Relaxed structures from a DFT study of interstitial P in Pb2ZrTiO6 (R3m)

They can include metastable forms and reference structures, such as a clean host or a free molecule. Learned potentials proposed many of the starting structures, and made any amorphous part.

A periodic cell (36 O, 1 P, 12 Pb, 6 Ti and 6 Zr atoms, net moment 1 μB), relaxed in HSE06:
61
Lattice="5.7339 -6.621 -4.7477 -2.867 8.2762 -4.7477 5.7339 6.621 4.7477" pbc="T T T"
O 4.224 2.356 -7.624
Ti 2.934 1.656 -6.284
O 2.914 3.34 -5.353
O 1.373 5.657 -5.371
O 7.15 5.719 -5.388
O 4.173 0.748 -5.294
O 4.282 5.924 -5.183
Pb 3.078 -1.733 -5.103
O 5.54 -1.743 -5.11
Pb 5.824 3.321 -4.851
Pb 3.394 8.202 -4.785
Zr 5.915 0.018 -3.945
Zr 8.569 4.967 -3.902
Zr 2.822 5.055 -3.931
O 5.71 1.779 -3.012
Pb 2.708 2.076 -2.87
O 6.904 4.29 -2.93
O 8.407 6.734 -2.875
O 2.738 6.801 -2.889
O 7.276 9.178 -2.862
O 1.168 4.299 -2.792
O 1.478 9.218 -2.769
O 7.215 -0.736 -2.671
O 4.108 4.062 -2.713
O 4.235 -0.726 -2.647
Pb 0.209 6.765 -2.603
Pb 5.703 -3.352 -2.454
Pb 8.832 1.702 -2.54
Pb 5.918 6.527 -2.469
O 4.301 9.313 -2.461
Ti 2.691 -1.967 -1.587
Ti 8.664 -1.655 -1.56
P 4.11 0.386 -1.469
Ti 5.761 3.292 -1.535
Ti 0.012 3.374 -1.484
Ti 2.933 8.339 -1.446
O 8.904 -0.023 -0.558
O 1.432 2.467 -0.637
O 5.654 5.128 -0.577
O 1.361 7.398 -0.645
O 7.084 7.569 -0.563
O 2.967 -0.226 -0.476
O 10.071 2.449 -0.513
O 7.22 2.518 -0.532
O 4.327 12.193 -0.531
O 4.179 7.466 -0.446
Pb 3.199 4.943 -0.28
O 2.679 9.802 -0.309
Pb 5.758 9.754 -0.205
Pb 11.35 0.102 -0.073
O 4.299 2.79 -0.142
Zr 8.583 1.632 0.842
Zr 2.819 1.773 0.903
Zr 5.831 6.572 0.906
O 8.717 3.461 1.78
O 4.234 5.629 1.825
O 5.578 8.39 1.877
Pb 5.542 3.146 2.045
O 2.649 3.393 2.01
O 7.229 5.721 2.016
O 4.126 10.721 2.129

A periodic cell (36 O, 1 P, 12 Pb, 6 Ti and 6 Zr atoms, charge +5), relaxed in DD-RSH-CAM:
61
Lattice="5.7339 -6.621 -4.7477 -2.867 8.2762 -4.7477 5.7339 6.621 4.7477" pbc="T T T"
O 3.008 0.116 -7.635
O 4.304 2.537 -7.392
Ti 2.783 1.697 -6.284
O 4.442 5.636 -5.384
O 1.494 5.803 -5.357
O 5.821 -1.629 -5.321
O 4.31 0.808 -5.278
O 7.281 5.903 -5.314
O 2.914 3.193 -5.175
Pb 5.398 3.195 -5.128
Pb 2.828 -1.511 -4.785
Pb -0.1 3.508 -4.778
Zr 2.868 5.025 -3.979
Zr 5.724 0.024 -3.854
Zr 8.474 4.978 -3.839
O 4.265 -1.026 -2.901
O 4.267 9.003 -2.899
O 7.225 -0.939 -2.797
O 4.36 4.046 -2.79
O 1.478 4.108 -2.804
O 2.945 6.658 -2.77
O 7.239 8.98 -2.849
O 1.539 9.055 -2.833
O 5.67 1.707 -2.732
O 7.11 4.11 -2.673
Pb 5.619 -3.079 -2.555
Pb 2.647 1.923 -2.616
Pb -0.33 6.585 -2.522
Pb 5.512 6.91 -2.518
Pb 8.487 1.707 -2.427
Pb 3.316 11.522 -2.22
Ti 5.762 3.285 -1.754
Ti 8.558 -1.642 -1.532
Ti 2.91 -1.512 -1.533
Ti -0.071 3.285 -1.476
Ti 2.784 8.335 -1.533
O 8.764 -0.036 -0.66
Pb 2.401 5.241 -0.743
O 7.152 2.354 -0.587
O 7.211 7.327 -0.561
O 4.353 7.495 -0.574
O 3.011 10.001 -0.598
O 2.996 0.031 -0.537
O 1.434 2.519 -0.548
O 10.036 2.544 -0.53
O 1.524 7.456 -0.472
O 4.398 12.423 -0.548
O 4.359 2.795 -0.194
O 5.505 4.744 -0.204
Pb 11.251 -0.164 -0.127
Pb 5.698 0.16 -0.016
Zr 2.732 1.54 0.808
Zr 8.613 1.706 0.825
P 4.452 4.057 0.798
Zr 5.781 6.801 0.806
O 4.322 5.435 1.635
O 3.236 3.47 1.685
O 8.474 3.347 1.94
O 7.29 5.812 1.912
O 5.767 8.413 1.939
O 4.407 10.787 1.885

A periodic cell (36 O, 1 P, 12 Pb, 6 Ti and 6 Zr atoms, charge +4, net moment 1 μB), relaxed in DD-RSH-CAM:
61
Lattice="5.7339 -6.621 -4.7477 -2.867 8.2762 -4.7477 5.7339 6.621 4.7477" pbc="T T T"
O 4.176 2.425 -7.591
O 1.399 2.758 -7.335
Ti 2.964 1.565 -6.348
P 1.221 3.995 -6.272
O 2.561 3.43 -5.489
O 1.404 5.444 -5.482
O 4.219 0.817 -5.27
O 7.156 5.719 -5.324
O 4.339 5.799 -5.313
O 5.714 -1.705 -5.233
Pb 3.083 -1.493 -4.876
Pb 5.904 3.445 -4.805
Zr 2.905 4.968 -3.887
Zr 8.626 5.111 -3.868
Zr 5.745 0.108 -3.843
O 4.241 -0.919 -2.874
O 7.264 -0.876 -2.855
O 4.306 3.973 -2.889
O 7.061 4.171 -2.891
O 2.695 6.681 -2.929
O 4.171 9.018 -2.891
Pb 6.245 -2.939 -2.799
O 5.848 1.787 -2.838
O 1.357 4.02 -2.813
O 8.426 6.813 -2.84
O 1.487 9.018 -2.848
O 3.139 -3.495 -2.601
Pb 2.84 1.912 -2.468
Pb 8.561 1.851 -2.499
Pb 0.223 6.646 -2.474
Pb 5.828 6.601 -2.378
Ti 2.794 -1.575 -1.543
Ti 8.674 -1.626 -1.456
Ti 5.696 3.316 -1.509
Ti 0.021 3.381 -1.471
Ti 2.849 8.292 -1.531
O 4.314 2.439 -0.572
O 5.63 4.947 -0.605
O 1.414 7.416 -0.593
O 4.301 12.377 -0.567
O 2.92 -0.133 -0.495
O 8.708 -0.037 -0.491
O 1.39 2.41 -0.52
O 10.073 2.424 -0.521
O 7.166 2.536 -0.544
O 4.23 7.404 -0.542
O 7.17 7.385 -0.545
O 2.826 9.865 -0.516
Pb 0.029 0.351 -0.285
Pb 3.026 5.128 -0.072
Pb 5.665 0.042 -0.046
Pb 5.26 9.621 0.165
Zr 8.461 1.601 0.698
Zr 2.878 1.63 0.893
Zr 5.825 6.549 0.877
O 2.829 3.381 1.888
O 7.274 5.534 1.883
O 4.284 5.637 1.899
O 5.745 8.214 2.005
O 4.28 10.714 2.01
Pb 5.696 3.38 2.335

A periodic cell (36 O, 1 P, 12 Pb, 6 Ti and 6 Zr atoms, charge +3), relaxed in DD-RSH-CAM:
61
Lattice="5.7339 -6.621 -4.7477 -2.867 8.2762 -4.7477 5.7339 6.621 4.7477" pbc="T T T"
O 4.214 2.436 -7.598
Ti 3.001 1.707 -6.294
Ti 5.742 6.595 -5.713
O 2.768 3.317 -5.358
O 1.388 5.753 -5.355
O 5.72 -1.708 -5.264
O 4.269 0.918 -5.192
O 7.14 5.734 -5.068
O 4.284 5.782 -5.127
Pb 5.81 3.303 -4.753
Pb 2.968 -1.651 -4.733
Zr 5.731 0.032 -3.956
Zr 2.797 4.909 -3.972
Zr 8.681 5.023 -3.772
O 4.334 3.812 -3.064
O 2.576 6.834 -3.077
O 4.235 -0.872 -2.88
O 1.272 3.956 -2.912
O 7.355 -0.973 -2.824
O 5.792 1.663 -2.809
O 7.11 4.062 -2.799
O 4.137 9.148 -2.787
O 7.231 9.097 -2.834
O 1.427 9.158 -2.816
O 8.501 6.706 -2.707
Pb 3.087 1.751 -2.576
Pb 0.214 6.848 -2.573
Pb 5.443 -3.397 -2.509
Pb 8.836 1.879 -2.499
Pb 6.076 6.747 -2.434
Pb 3.054 11.534 -2.373
Ti 2.837 -1.637 -1.466
Ti 5.851 3.243 -1.526
Ti 0.04 3.378 -1.46
Ti 2.865 8.388 -1.491
Pb 3.263 5.21 -1.172
O 4.258 2.491 -0.607
O 5.56 4.937 -0.615
O 4.151 7.343 -0.578
O 1.4 7.432 -0.619
O 2.897 -0.06 -0.454
O 1.339 2.396 -0.53
O 10.042 2.441 -0.506
O 7.121 2.536 -0.46
O 7.117 7.453 -0.496
O 2.868 9.899 -0.471
O 4.315 12.38 -0.515
O 8.572 -0.051 -0.311
Pb 5.684 -0.006 -0.061
Pb 0.022 0.279 -0.098
Pb 5.736 9.843 -0.002
Zr 2.895 1.666 0.746
Zr 5.823 6.593 0.816
Zr 8.549 1.668 0.903
P 2.848 4.943 1.286
O 8.621 3.42 1.913
O 2.823 3.531 1.94
O 7.181 5.652 1.924
O 5.534 8.227 1.877
O 4.051 5.615 2.031
O 4.319 10.585 1.966

A periodic cell (36 O, 1 P, 12 Pb, 6 Ti and 6 Zr atoms, charge +2, net moment 1 μB), relaxed in DD-RSH-CAM:
61
Lattice="5.7339 -6.621 -4.7477 -2.867 8.2762 -4.7477 5.7339 6.621 4.7477" pbc="T T T"
O 4.24 2.407 -7.482
Ti 2.941 1.612 -6.218
O 1.31 5.915 -5.332
O 7.179 5.853 -5.339
O 5.637 -1.68 -5.23
O 4.142 0.752 -5.164
O 2.741 3.272 -5.234
Pb 3.207 -1.749 -5.121
O 4.491 5.715 -5.13
Pb 0.296 3.188 -4.962
Pb 5.864 3.335 -4.871
Pb 8.305 8.095 -4.859
Zr 5.899 0.07 -4.011
Zr 3.002 4.949 -3.856
Zr 8.622 4.915 -3.859
Pb 5.841 -3.801 -3.062
O 7.298 -0.83 -2.855
O 5.666 1.736 -2.886
O 1.253 4.211 -2.899
O 6.949 4.178 -2.883
O 2.754 6.711 -2.861
O 1.484 9.084 -2.87
O 7.222 9.146 -2.858
O 8.402 6.713 -2.824
O 4.255 4.001 -2.749
O 4.262 9.096 -2.703
O 4.305 -0.879 -2.645
Pb 0.347 6.633 -2.633
Pb 3.168 1.725 -2.53
Pb 5.903 6.636 -2.488
Pb 8.797 1.624 -2.422
P 5.19 -1.66 -1.582
Ti 2.462 -1.622 -1.57
Ti 0.092 3.327 -1.619
Ti 8.511 -1.65 -1.489
Ti 5.793 3.383 -1.516
Ti 2.958 8.306 -1.483
O 4.348 2.428 -0.55
O 1.427 2.576 -0.564
O 7.182 2.556 -0.575
O 5.653 4.979 -0.567
O 1.38 7.484 -0.618
O 7.041 7.56 -0.587
O 2.781 -0.039 -0.534
O 8.655 -0.005 -0.535
O 10.045 2.534 -0.484
O 4.19 7.468 -0.478
O 2.687 9.92 -0.506
O 4.193 12.435 -0.486
Pb 5.838 0.419 0.042
Pb 2.999 4.905 -0.023
Zr 2.836 1.54 0.782
Zr 5.735 6.648 0.835
Zr 8.561 1.784 0.928
O 2.925 3.377 1.865
O 8.595 3.474 1.934
O 4.25 5.757 1.885
O 7.172 5.798 1.935
O 5.644 8.427 1.878
O 4.201 10.733 2.094
Pb 5.395 3.318 2.267

A periodic cell (36 O, 1 P, 12 Pb, 6 Ti and 6 Zr atoms, charge +1), relaxed in DD-RSH-CAM:
61
Lattice="5.7339 -6.621 -4.7477 -2.867 8.2762 -4.7477 5.7339 6.621 4.7477" pbc="T T T"
O 4.258 2.406 -7.673
Ti 2.93 1.638 -6.251
O 2.918 3.35 -5.397
O 1.339 5.614 -5.39
O 4.275 0.892 -5.286
O 7.116 5.76 -5.323
O 4.249 5.973 -5.283
O 5.599 -1.688 -5.149
Pb 5.688 3.371 -4.737
Pb 3.227 8.318 -4.696
Zr 5.897 0.058 -3.944
Zr 2.807 5.088 -3.922
Zr 8.54 4.972 -3.844
O 4.227 4.092 -2.87
O 6.962 4.213 -2.852
O 8.518 6.735 -2.87
O 2.801 6.81 -2.904
O 1.495 9.121 -2.943
O 7.276 9.116 -2.924
O 7.303 -0.785 -2.837
O 5.708 1.787 -2.826
Pb 2.697 2.111 -2.81
O 1.224 4.281 -2.82
O 4.243 -0.766 -2.679
Pb 8.871 1.744 -2.484
Pb 0.173 6.894 -2.55
Pb 5.648 -3.401 -2.442
Pb 5.882 6.58 -2.389
O 4.333 9.224 -2.443
Ti 2.656 -2.052 -1.574
Ti 8.594 -1.617 -1.521
P 4.01 0.278 -1.483
Ti 5.755 3.302 -1.474
Ti -0.013 3.439 -1.425
Ti 2.972 8.346 -1.429
O 2.841 -0.356 -0.578
O 8.85 0.002 -0.61
O 1.466 2.528 -0.645
O 5.74 5.069 -0.63
O 1.385 7.418 -0.618
O 7.168 7.492 -0.57
O 4.262 12.131 -0.579
O 10.076 2.471 -0.543
O 7.224 2.663 -0.534
O 4.386 2.767 -0.367
O 4.194 7.401 -0.443
O 2.667 9.849 -0.419
Pb 8.573 4.833 -0.14
Pb 3.069 5.067 -0.117
Pb 11.362 0.093 -0.038
Pb 5.702 9.888 0.028
Zr 8.55 1.562 0.873
Zr 2.816 1.797 0.852
Zr 5.824 6.569 0.913
O 8.747 3.39 1.763
O 4.28 5.623 1.824
O 7.261 5.566 1.874
O 5.672 8.323 1.894
O 2.826 3.386 1.959
O 4.25 10.626 1.957
Pb 5.428 3.211 2.265

A periodic cell (36 O, 1 P, 12 Pb, 6 Ti and 6 Zr atoms, net moment 1 μB), relaxed in DD-RSH-CAM:
61
Lattice="5.7339 -6.621 -4.7477 -2.867 8.2762 -4.7477 5.7339 6.621 4.7477" pbc="T T T"
O 4.196 2.521 -7.468
Ti 2.933 1.653 -6.184
P 4.608 5.328 -5.665
O 1.444 5.71 -5.354
O 7.4 5.995 -5.433
O 5.723 -1.656 -5.29
O 4.221 0.808 -5.222
O 2.566 3.1 -5.109
Pb 3.065 -1.633 -4.771
Pb 6.012 3.013 -4.838
Pb 8.528 8.299 -4.701
O 4.201 6.276 -4.44
Zr 8.628 5.013 -3.955
Zr 5.917 -0.112 -3.819
Zr 2.778 4.861 -3.832
O 7.008 4.12 -2.956
O 4.324 -0.956 -2.861
O 5.662 1.703 -2.881
O 1.143 4.166 -2.858
O 8.523 6.741 -2.899
O 4.162 8.961 -2.926
O 1.494 9.111 -2.889
O 7.206 9.107 -2.884
O 7.401 -0.819 -2.786
O 4.178 3.962 -2.739
O 2.49 6.661 -2.69
Pb 5.328 -3.425 -2.611
Pb 3.216 1.67 -2.558
Pb 8.845 1.918 -2.524
Pb 5.941 6.555 -2.469
Pb 0.132 6.556 -2.412
Ti 8.972 -1.338 -1.736
Ti 2.816 -1.671 -1.475
Ti 0.072 3.3 -1.477
Ti 5.792 3.284 -1.528
Ti 2.926 8.162 -1.543
O 8.9 0.117 -0.633
O 4.382 2.399 -0.6
O 1.442 2.516 -0.561
O 7.188 2.487 -0.618
O 10.057 2.562 -0.562
O 5.69 4.905 -0.601
O 7.176 7.32 -0.624
O 4.284 7.452 -0.606
O 2.762 9.918 -0.595
O 2.968 -0.077 -0.503
O 1.386 7.514 -0.496
O 4.436 12.362 -0.472
Pb 3.168 4.836 -0.227
Pb 5.75 9.95 -0.072
Pb 5.545 -0.034 -0.047
Zr 2.794 1.62 0.848
Zr 8.502 1.616 0.822
Zr 5.945 6.662 0.85
O 4.351 5.747 1.645
O 3.205 3.4 1.662
O 8.639 3.358 1.862
O 7.339 5.734 1.917
O 5.686 8.374 1.862
O 4.239 10.653 1.901
Pb 5.567 3.095 2.198

A periodic cell (36 O, 1 P, 12 Pb, 6 Ti and 6 Zr atoms, charge -2, net moment 1 μB), relaxed in DD-RSH-CAM:
61
Lattice="5.7339 -6.621 -4.7477 -2.867 8.2762 -4.7477 5.7339 6.621 4.7477" pbc="T T T"
O 4.165 2.46 -7.411
O 1.486 2.701 -7.376
Ti 2.88 1.713 -6.144
O 7.165 5.589 -5.567
O 5.711 -1.625 -5.28
O 4.158 5.613 -5.303
O 4.155 0.819 -5.179
O 1.355 5.91 -5.197
O 2.703 3.24 -5.047
Pb 0.227 3.183 -4.765
Pb 5.925 3.434 -4.835
Pb 2.759 8.239 -4.766
Zr 8.661 5.012 -3.888
Zr 5.71 0.059 -3.82
Zr 2.935 4.98 -3.834
O 7.287 -0.883 -2.959
O 7.001 4.25 -2.958
O 0.098 1.885 -2.886
O 1.243 4.298 -2.808
O 8.356 6.749 -2.819
O 2.748 6.823 -2.846
O 1.487 9.245 -2.81
O 4.246 -0.75 -2.729
O 5.811 1.805 -2.75
O 4.318 4.201 -2.661
O 4.22 9.204 -2.597
Pb 2.584 1.457 -2.5
Pb 5.892 -3.176 -2.419
Pb 0.147 6.481 -2.395
Pb 5.947 6.536 -2.371
Pb 8.481 1.837 -2.331
Ti 8.866 -1.744 -2.002
Ti -0.114 3.339 -1.471
Ti 2.857 -1.647 -1.39
Ti 5.658 3.308 -1.445
Ti 2.879 8.272 -1.406
O 1.383 2.544 -0.574
O 5.955 5.069 -0.609
O 1.318 7.516 -0.593
O 2.805 0.067 -0.525
O 10.038 2.513 -0.456
O 7.062 7.535 -0.496
O 4.289 12.501 -0.461
O 4.299 2.609 -0.45
O 7.136 2.68 -0.43
Pb 2.728 4.685 -0.392
O 4.13 7.407 -0.391
O 2.743 9.868 -0.399
P 8.415 -0.278 -0.207
Pb 11.2 0.089 -0.009
Pb 8.368 5.137 -0.002
Zr 2.745 1.548 0.909
Zr 5.463 6.55 0.993
Zr 8.592 1.863 1.143
O 4.33 4.829 1.268
O 2.486 3.3 1.836
O 7.191 5.956 1.913
O 8.509 3.654 1.971
O 4.259 10.75 2.023
Pb 5.727 3.101 2.219
O 4.195 6.619 2.664

A periodic cell (36 O, 1 P, 12 Pb, 6 Ti and 6 Zr atoms, charge -3), relaxed in DD-RSH-CAM:
61
Lattice="5.7339 -6.621 -4.7477 -2.867 8.2762 -4.7477 5.7339 6.621 4.7477" pbc="T T T"
O 4.153 2.504 -7.393
O 1.462 2.677 -7.358
Ti 2.867 1.695 -6.147
O 7.16 5.648 -5.561
O 5.713 -1.608 -5.282
O 4.113 5.593 -5.317
O 4.153 0.82 -5.177
O 1.323 5.894 -5.186
O 2.683 3.232 -5.033
Pb 0.236 3.193 -4.774
Pb 5.947 3.394 -4.821
Pb 2.762 8.205 -4.784
Zr 8.664 4.997 -3.865
Zr 5.705 0.054 -3.828
Zr 2.933 4.976 -3.83
O 7.333 -0.849 -3.011
O 6.988 4.269 -2.956
O 0.16 1.911 -2.893
O 1.248 4.325 -2.799
O 8.362 6.75 -2.806
O 2.762 6.837 -2.843
O 1.471 9.262 -2.793
O 4.272 -0.772 -2.718
O 5.804 1.801 -2.75
O 4.318 4.206 -2.662
Pb 2.585 1.464 -2.495
O 4.197 9.258 -2.498
Pb 5.911 -3.228 -2.429
Pb 0.146 6.479 -2.406
Pb 5.933 6.529 -2.425
Pb 8.479 1.653 -2.242
Ti 8.912 -1.7 -2.009
Ti -0.112 3.341 -1.482
Ti 2.843 -1.653 -1.396
Ti 5.663 3.308 -1.432
Ti 2.882 8.289 -1.397
O 1.388 2.561 -0.569
O 5.974 5.052 -0.61
O 1.295 7.536 -0.598
O 2.75 0.06 -0.52
O 4.283 2.607 -0.461
O 7.066 7.541 -0.487
O 4.269 12.486 -0.481
O 10.061 2.539 -0.445
O 7.1 2.694 -0.38
Pb 2.716 4.706 -0.388
O 4.114 7.418 -0.379
O 2.697 9.891 -0.381
P 8.301 -0.236 -0.223
Pb 11.145 0.09 -0.058
Pb 8.385 5.068 -0.006
Zr 2.745 1.557 0.909
Zr 5.517 6.542 0.933
Zr 8.571 1.815 1.15
O 4.329 4.833 1.226
O 2.502 3.324 1.839
O 7.232 5.943 1.891
O 8.503 3.64 1.963
O 4.296 10.795 2.024
Pb 5.738 3.108 2.225
O 4.366 6.604 2.606

A periodic cell (36 O, 1 P, 12 Pb, 6 Ti and 6 Zr atoms, net moment 1 μB), relaxed in DD-RSH-CAM:
61
Lattice="5.7339 -6.621 -4.7477 -2.867 8.2762 -4.7477 5.7339 6.621 4.7477" pbc="T T T"
O 4.209 2.378 -7.628
Ti 2.94 1.654 -6.291
O 2.881 3.34 -5.369
O 1.369 5.662 -5.363
O 7.134 5.751 -5.36
O 4.178 0.781 -5.301
O 4.258 5.934 -5.214
Pb 3.118 -1.758 -5.096
O 5.539 -1.722 -5.141
Pb 5.832 3.32 -4.81
Pb 3.394 8.193 -4.775
Zr 5.929 0.018 -3.943
Zr 8.573 4.963 -3.899
Zr 2.815 5.056 -3.924
O 5.719 1.774 -3.009
Pb 2.737 2.073 -2.856
O 6.918 4.284 -2.922
O 8.414 6.729 -2.867
O 2.738 6.797 -2.887
O 7.255 9.147 -2.89
O 1.18 4.288 -2.792
O 1.452 9.202 -2.79
O 4.246 -0.734 -2.651
O 7.228 -0.749 -2.693
O 4.123 4.045 -2.744
Pb 0.221 6.794 -2.581
Pb 8.848 1.699 -2.504
O 4.277 9.314 -2.472
Pb 5.689 -3.364 -2.415
Pb 5.935 6.531 -2.441
Ti 2.682 -1.978 -1.583
Ti 8.67 -1.655 -1.571
P 4.113 0.354 -1.473
Ti 5.765 3.297 -1.535
Ti 0.023 3.378 -1.491
Ti 2.94 8.342 -1.446
O 8.898 -0.011 -0.596
O 1.42 2.485 -0.634
O 5.63 5.134 -0.583
O 1.364 7.419 -0.644
O 7.082 7.568 -0.573
O 2.966 -0.241 -0.508
O 7.214 2.531 -0.528
O 10.053 2.481 -0.526
O 4.314 12.203 -0.533
O 4.183 7.505 -0.44
O 2.654 9.834 -0.357
Pb 3.221 4.948 -0.251
O 4.284 2.798 -0.162
Pb 5.758 9.73 -0.169
Pb 11.322 0.092 -0.041
Zr 8.561 1.633 0.839
Zr 2.81 1.783 0.893
Zr 5.851 6.555 0.917
O 8.718 3.435 1.798
O 4.241 5.637 1.822
O 5.595 8.381 1.886
O 2.685 3.389 2.01
O 7.24 5.697 2.003
Pb 5.514 3.117 2.097
O 4.141 10.71 2.097

A periodic cell (36 O, 12 Pb, 6 Ti and 6 Zr atoms), relaxed in DD-RSH-CAM:
60
Lattice="5.7339 -6.621 -4.7477 -2.867 8.2762 -4.7477 5.7339 6.621 4.7477" pbc="T T T"
O 4.197 2.409 -7.606
Ti 2.92 1.652 -6.226
O 5.701 -1.658 -5.338
O 4.258 0.833 -5.295
O 2.837 3.299 -5.32
O 1.436 5.789 -5.338
O 4.311 5.777 -5.313
O 7.161 5.778 -5.333
Pb 2.996 -1.635 -4.734
Pb 0.032 3.32 -4.729
Pb 5.753 3.302 -4.723
Pb 2.817 8.27 -4.725
Pb 8.524 8.275 -4.721
Zr 5.829 -0.025 -3.87
Zr 2.898 4.952 -3.862
Zr 8.607 4.968 -3.87
O 4.261 -0.856 -2.903
O 7.281 -0.931 -2.866
O 5.675 1.729 -2.886
O 1.304 4.132 -2.874
O 4.363 4.062 -2.877
O 7.068 4.071 -2.876
O 2.78 6.709 -2.876
O 8.524 6.706 -2.87
O 4.224 9.013 -2.862
O 7.21 9.039 -2.898
O 1.52 9.085 -2.899
Pb 5.656 -3.285 -2.383
Pb 3.13 1.598 -2.442
Pb 8.791 1.73 -2.428
Pb 0.136 6.56 -2.411
Pb 5.848 6.705 -2.391
Ti 2.823 -1.68 -1.477
Ti 8.576 -1.631 -1.482
Ti 0.074 3.289 -1.483
Ti 5.794 3.327 -1.478
Ti 2.912 8.266 -1.48
O 2.925 -0.016 -0.579
O 8.639 -0.031 -0.564
O 4.318 2.483 -0.588
O 7.158 2.487 -0.565
O 10.044 2.478 -0.583
O 5.71 4.948 -0.555
O 1.424 7.443 -0.592
O 4.275 7.46 -0.557
O 7.15 7.451 -0.573
O 2.827 9.914 -0.587
O 1.411 2.504 -0.539
O 4.341 12.415 -0.528
Pb 3.012 4.919 0.01
Zr 2.83 1.616 0.868
Zr 8.57 1.677 0.884
Zr 5.81 6.606 0.906
O 2.979 3.378 1.844
O 8.674 3.415 1.871
O 4.248 5.749 1.865
O 7.295 5.737 1.893
O 5.693 8.375 1.884
O 4.327 10.66 1.863
Pb 5.545 3.246 2.322

A periodic cell (36 O, 1 P, 12 Pb, 6 Ti and 6 Zr atoms, charge -1), relaxed in HSE06:
61
Lattice="5.7339 -6.621 -4.7477 -2.867 8.2762 -4.7477 5.7339 6.621 4.7477" pbc="T T T"
O 4.209 2.528 -7.46
Ti 2.936 1.648 -6.191
P 4.61 5.377 -5.605
O 7.48 6.035 -5.446
O 5.693 -1.654 -5.32
O 1.45 5.72 -5.344
O 4.22 0.8 -5.201
O 2.584 3.124 -5.149
Pb 3.072 -1.655 -4.79
Pb 5.884 3.095 -4.844
Pb 8.567 8.265 -4.731
O 4.152 6.362 -4.347
Zr 5.901 -0.07 -3.855
Zr 8.607 4.992 -3.949
Zr 2.796 4.872 -3.835
O 7.009 4.093 -2.956
O 4.192 8.941 -2.956
O 4.324 -0.986 -2.868
O 7.436 -0.816 -2.914
O 1.144 4.148 -2.871
O 8.592 6.718 -2.887
O 7.176 8.99 -2.895
O 1.518 9.091 -2.89
O 5.635 1.639 -2.783
O 4.206 3.923 -2.773
Pb 5.494 -3.33 -2.559
O 2.456 6.615 -2.632
Pb 3.206 1.63 -2.528
Pb 8.778 1.881 -2.535
Pb 0.113 6.525 -2.455
Pb 5.906 6.656 -2.51
Ti 8.962 -1.372 -1.747
Ti 2.831 -1.686 -1.472
Ti 0.057 3.276 -1.49
Ti 5.783 3.304 -1.514
Ti 2.883 8.156 -1.531
O 8.853 0.107 -0.679
O 4.342 2.434 -0.559
O 7.175 2.479 -0.613
O 10.021 2.551 -0.571
O 5.702 4.917 -0.602
O 7.188 7.329 -0.613
O 4.307 7.46 -0.622
O 2.803 9.941 -0.62
O 2.939 -0.058 -0.516
O 1.414 2.519 -0.535
O 1.43 7.494 -0.473
O 4.464 12.354 -0.444
Pb 3.112 4.867 -0.22
Pb 5.643 -0.005 -0.092
Pb 5.73 9.955 -0.087
Zr 8.553 1.642 0.835
Zr 5.939 6.652 0.835
Zr 2.832 1.632 0.86
O 4.349 5.728 1.617
O 3.17 3.398 1.727
O 8.55 3.353 1.886
O 7.325 5.741 1.926
O 5.682 8.354 1.876
O 4.242 10.635 1.887
Pb 5.63 3.116 2.197

A periodic cell (36 O, 1 P, 12 Pb, 6 Ti and 6 Zr atoms, charge -1), relaxed in DD-RSH-CAM:
61
Lattice="5.7339 -6.621 -4.7477 -2.867 8.2762 -4.7477 5.7339 6.621 4.7477" pbc="T T T"
O 4.203 2.512 -7.474
Ti 2.938 1.638 -6.196
P 4.608 5.421 -5.572
O 7.478 6.04 -5.461
O 5.701 -1.663 -5.32
O 1.434 5.713 -5.341
O 4.211 0.797 -5.21
O 2.586 3.125 -5.165
Pb 3.096 -1.651 -4.762
Pb 5.869 3.106 -4.829
Pb 8.546 8.27 -4.702
O 4.126 6.353 -4.318
Zr 8.611 4.998 -3.958
Zr 5.923 -0.071 -3.854
Zr 2.786 4.853 -3.824
O 7.016 4.088 -2.965
O 4.178 8.957 -2.962
O 4.346 -0.986 -2.874
O 7.464 -0.798 -2.928
O 1.143 4.146 -2.868
O 8.561 6.718 -2.893
O 7.162 8.991 -2.9
O 1.504 9.102 -2.885
O 5.644 1.637 -2.792
O 4.208 3.92 -2.785
O 2.443 6.637 -2.651
Pb 5.486 -3.339 -2.532
Pb 3.225 1.625 -2.509
Pb 8.788 1.908 -2.528
Pb 5.902 6.641 -2.48
Pb 0.125 6.523 -2.434
Ti 8.971 -1.352 -1.761
Ti 2.828 -1.687 -1.477
Ti 0.063 3.279 -1.485
Ti 5.791 3.295 -1.525
Ti 2.881 8.157 -1.527
O 8.852 0.095 -0.673
O 4.345 2.449 -0.568
O 1.419 2.513 -0.553
O 7.177 2.481 -0.618
O 10.021 2.548 -0.589
O 5.7 4.909 -0.618
O 7.189 7.335 -0.616
O 4.297 7.46 -0.63
O 2.798 9.934 -0.626
O 2.946 -0.061 -0.524
O 1.415 7.496 -0.493
O 4.454 12.367 -0.456
Pb 3.133 4.849 -0.206
Pb 5.739 9.944 -0.072
Pb 5.62 -0.024 -0.044
Zr 8.553 1.648 0.837
Zr 5.956 6.65 0.836
Zr 2.82 1.626 0.856
O 4.374 5.714 1.613
O 3.156 3.397 1.713
O 8.56 3.356 1.883
O 7.344 5.746 1.919
O 5.685 8.355 1.86
O 4.244 10.64 1.874
Pb 5.613 3.1 2.208
